CaZnVO4 (Imma)

This crystal was built from Mg2VO4 (I41/amd) by replacing Mg by Ca, then replacing 50% of the Ca by Zn in an ordered pattern.

How was it computed?
Our DFT code relaxed the cell in r2SCAN, with our DFT code's soft PAW datasets, plane waves to 500 eV, Gaussian smearing of 0.1 eV. A copy was also relaxed with the hybrid HSE06 (our DFT code).

Computing times, on virtual CPUs of a shared Intel Xeon server
Method | k-points | One run
r2SCAN (our DFT code) | 6×6×6 | 3.7 min on 1 CPU
r2SCAN+D3(BJ)-ATM (our DFT code) | 6×6×6 | 2.1 min on 1 CPU
HSE06 (our DFT code) | 6×6×6 | 2.7 min on 12 CPUs
HISS (our DFT code) | 6×6×6 | 2.1 min on 12 CPUs
HSE06 (VASP) | 4×4×4 | not given
PBEsol+DMFT (w2dynamics) | 8×8×8 | not given
One run is the wall time to compute the 14-atom cell from scratch, at fixed geometry with those k-points, plus any analysis of its bands, orbitals and charges, which differs between methods. DMFT's k-points and times are for primitive cells, which can have fewer atoms, and one run covers its bands and all the iterations of its loop.

A machine-learned potential finds that this structure, once disturbed, distorts and gains at least 89 meV per atom. Bulk CaZnVO4 was computed with parallel spins. At its relaxed geometry under PBEsol, the lower of two antiparallel starts ends within 15 meV per magnetic atom, so the true order is left open.

What does the calculation predict?
Property | r2SCAN | HSE06
Band gap (eV) | 0.42 | 2.50
Formation energy (eV/atom) | −2.447 | −2.355
Spin moment per atom (μB) | 0.14 | 0.14
Volume per atom (Å³) | 12.19 | 12.27

In r2SCAN the valence edge is mainly V d and O p; the conduction edge is mainly V d. The hybrid HISS in our DFT code disagrees on the band gap, giving 3.64 eV. Dynamical mean-field theory (PBEsol+DMFT in w2dynamics; U = 5.8 eV and J = 0.64 eV on V d; a static U of 8 eV on O p) describes the paramagnet at 600 K. Such results depend on U and J, and a gap is typically 0.6 eV off. The paramagnet is an insulator, whose states are 78% V d just below the gap and 80% just above. It has a gap of about 0.5 eV and unscreened d moments of up to 1.0 μB.

What is known of its stability?
At 0 K, r2SCAN finds it unstable, with imaginary vibration at the zone centre (down to 116i cm⁻¹).

Where are the atoms?
The crystal is orthorhombic (Imma). Its primitive cell in extended XYZ format, in Å:
14
Lattice="-3.3073 3.3073 4.6773 3.1042 -3.1042 4.3899 3.0391 2.836 -4.5336" pbc="T T T"
O 3.011 1.719 3.476
O 2.947 1.135 -1.281
O 1.135 2.947 1.281
O 4.823 -0.093 0.914
O 3.2 -1.49 3.316
O -0.281 1.508 3.413
O 1.305 -0.077 5.655
O 1.614 0.096 1.074
Zn 2.979 1.427 1.097
Zn 1.427 2.979 -1.097
Ca -0.194 1.663 5.703
Ca 1.46 0.009 3.364
V 0.078 0.078 0
V -0.263 3.045 2.339